Magnetic moments of Mg3NiGe2O8 (P-3m1)

The starting structure is that of Mg2SiO4 (P-3m1), with the Mg on one of its sites replaced by Ni, and Si replaced by Ge.

VASP relaxed the atoms and the lattice in PBE+U, with PBE PAW potentials (O, Mg, Ni_pv, Ge_d), a 520 eV cutoff, Gaussian smearing of 0.05 eV, U = 6.2 eV on Ni d and 4×4×4 k-points along the computed cell's own vectors. r2SCAN was run once at that geometry, with no U, from the same starting spins. The spins are collinear and spin–orbit coupling is left out, so no moment has an orbital part. An atom's moment is the part within a sphere round it, so the atoms' moments needn't add up to the cell's. In a test, such moments on V to Ni lay typically 0.2 to 0.4 μB from measured ordered moments. In a test, a search of spin orders like the one below ended with antiparallel spins for three in four known antiferromagnets, and with parallel ones for seven in eight ferromagnets.

Computing times, on virtual CPUs of a shared server
Method | k-points | Work | Runs | Total CPU time
PBE+U (VASP) | 4×4×4 | 1 cell of 28 atoms, relaxed | 7 | 3.8 h
r2SCAN (VASP) | 4×4×4 | 1 cell of 28 atoms, fixed geometry | 1 | 88 min
A total includes any relaxation, mostly from another method's geometry, and further runs for band edges, spin states, other properties or references, whose cells and meshes can differ.

The PBE+U formation energy is against the pure elements, each relaxed by the same method but with no U on Ni. It includes the fitted corrections of Wang et al. (2021) that the Materials Project uses: −0.687 eV for each O and −2.541 eV for each Ni. In a test on known compounds, such values lay typically 0.05 eV per atom from measured enthalpies, and over 0.18 in one case of ten. It doesn't show whether the crystal is stable against other compounds.

The crystal is trigonal (P-3m1). Its 28-atom cell in fractional coordinates:
a, b, c = 6.031, 7.832, 7.832 Å; α, β, γ = 79.28°, 112.65°, 112.65°
O 0.6667 0.5212 0.8121
O 0.1811 0.7942 0.0247
O 0.3333 0.4788 0.1879
O 0.1811 0.5659 0.7963
O 0.6378 0.7942 0.0247
O 0.8189 0.2058 0.9753
O 0.8189 0.4341 0.2037
O 0.3622 0.2058 0.9753
O 0.6667 0.0212 0.3121
O 0.1811 0.2942 0.5247
O 0.3333 0.9788 0.6879
O 0.1811 0.0659 0.2963
O 0.6378 0.2942 0.5247
O 0.8189 0.7058 0.4753
O 0.8189 0.9341 0.7037
O 0.3622 0.7058 0.4753
Mg 0.5 0.75 0.25
Mg 0 0.5 0
Mg 0.5 0.5 0
Mg 0.5 0.25 0.75
Mg 0 0 0.5
Mg 0.5 0 0.5
Ni 0 0 0
Ni 0 0.5 0.5
Ge 0.6667 0.1966 0.1368
Ge 0.3333 0.8034 0.8632
Ge 0.6667 0.6966 0.6368
Ge 0.3333 0.3034 0.3632

Spin moments in μB, in the same order of atoms:
PBE+U: 0.00 0.02 0.00 −0.02 0.02 0.02 −0.02 0.02 0.00 −0.02 0.00 0.02 −0.02 −0.02 0.02 −0.02 0.00 0.00 0.00 0.00 0.00 0.00 1.83 −1.83 0.00 0.00 0.00 0.00
r2SCAN: 0.00 0.03 0.00 −0.03 0.03 0.03 −0.03 0.03 0.00 −0.03 0.00 0.03 −0.03 −0.03 0.03 −0.03 0.00 0.00 0.00 0.00 0.00 0.00 1.74 −1.74 0.00 0.00 0.00 0.00

Net spin moment of the 28-atom cell: PBE+U gives 0.00 μB, r2SCAN gives 0.00 μB
Formation energy: PBE+U gives −2.400 eV/atom
Volume: PBE+U gives 11.24 Å³ per atom

In PBE+U the state given has antiparallel spins that cancel, and a gap at the computed k-points. Its spins started with sizes of 3 μB on Ni. The cell was doubled to hold this order. The crystal was first relaxed from a start with parallel spins, and two other patterns of signs were then tried at that geometry. The lower lay 3 meV per atom of Ni below the first state, so it was relaxed in its turn and is the one given. The first had parallel spins, with a net moment of 4.00 μB for this cell. So small a difference leaves the true order open. The relaxation kept the symmetry of the atoms and their starting spins. Any distortions of under 0.02 Å were then averaged out.